Tetragonal Sr3FeO4F from first principles

The starting structure is that of Sr3GaO4F (I4/mcm), with Ga replaced by Fe.

VASP relaxed the atoms and the lattice in PBE+U, with PBE PAW potentials (O, F, Fe_pv, Sr_sv), a 520 eV cutoff, Gaussian smearing of 0.05 eV, U = 5.3 eV on Fe d and 5×5×5 k-points along the computed cell's own vectors. r2SCAN was run once at that geometry, with no U, from the same starting spins. The spins are collinear and spin–orbit coupling is left out, so no moment has an orbital part. An atom's moment is the part within a sphere round it, so the atoms' moments needn't add up to the cell's. In a test, such moments on V to Ni lay typically 0.2 to 0.4 μB from measured ordered moments. In a test, a search of spin orders like the one below ended with antiparallel spins for three in four known antiferromagnets, and with parallel ones for seven in eight ferromagnets.

Computing times, on virtual CPUs of a shared server
Method | k-points | Work | Runs | Total CPU time
PBE+U (VASP) | 5×5×5 | 1 cell of 18 atoms, relaxed | 5 | 1.9 h
r2SCAN (VASP) | 5×5×5 | 1 cell of 18 atoms, fixed geometry | 1 | 68 min
A total includes any relaxation, mostly from another method's geometry, and further runs for band edges, spin states, other properties or references, whose cells and meshes can differ.

The PBE+U formation energy is against the pure elements, each relaxed by the same method but with no U on Fe. It includes the fitted corrections of Wang et al. (2021) that the Materials Project uses: −0.687 eV for each O, −0.462 eV for each F and −2.256 eV for each Fe. In a test on known compounds, such values lay typically 0.05 eV per atom from measured enthalpies, and over 0.18 in one case of ten. It doesn't show whether the crystal is stable against other compounds.

The crystal is tetragonal (I4/mcm). Its 18-atom cell in POSCAR format:
Sr3FeO4F
1.0
-3.4306 3.4306 5.7874
3.4306 -3.4306 5.7874
3.4306 3.4306 -5.7874
O F Fe Sr
8 2 2 6
Direct
0.4945 0.9945 0.2022
0.2077 0.7077 0.2022
0.5055 0.0055 0.7978
0.0055 0.2077 0.5
0.7077 0.5055 0.5
0.9945 0.7923 0.5
0.2923 0.4945 0.5
0.7923 0.2923 0.7978
0.5 0.5 0
0 0 0
0.75 0.25 0.5
0.25 0.75 0.5
0.8337 0.3337 0.1674
0.3337 0.1663 0.5
0.6663 0.8337 0.5
0.1663 0.6663 0.8326
0.25 0.25 0
0.75 0.75 0

Spin moments in μB, in the same order of atoms:
PBE+U: 0.15 −0.15 −0.15 0.15 0.15 −0.15 −0.15 0.15 0.00 0.00 4.15 −4.15 0.00 0.00 0.00 0.00 0.00 0.00
r2SCAN: 0.19 −0.19 −0.19 0.19 0.19 −0.19 −0.19 0.19 0.00 0.00 3.92 −3.92 0.00 0.00 0.00 0.00 0.00 0.00

Net spin moment of the 18-atom cell: PBE+U gives 0.00 μB, r2SCAN gives 0.00 μB
Formation energy: PBE+U gives −2.925 eV/atom
Volume: PBE+U gives 15.14 Å³ per atom

In PBE+U the state given has antiparallel spins that cancel, and a gap at the computed k-points. Its spins started with sizes of 5 μB on Fe. The crystal was first relaxed from a start with parallel spins, and one other pattern of signs was then tried at that geometry. That lay 6 meV per atom of Fe below the first state, so it was relaxed in its turn and is the one given. The first had parallel spins, with a net moment of 10.00 μB for this cell. So small a difference leaves the true order open. The relaxation kept the symmetry of the atoms and their starting spins. Any distortions of under 0.02 Å were then averaged out.